Relaxed structures: ZrGeO4

In ZrGeO4, every Ge atom was replaced by Si or Sn. Each began in the structure of ZrGeO4, and the atoms and the lattice relaxed within its symmetry.

ZrSiO4 (Cmmm), held on the lattice of ZrGeO4, relaxed in PBEsol (VASP):
{"group": "Cmmm", "cell": {"a": 6.537, "b": 6.678, "c": 3.06}, "sites": [["O", "4h", 0.2198, 0, 0.5], ["O", "4i", 0, 0.3232, 0], ["Si", "2c", 0, 0.5, 0.5], ["Zr", "2a", 0, 0, 0]]}
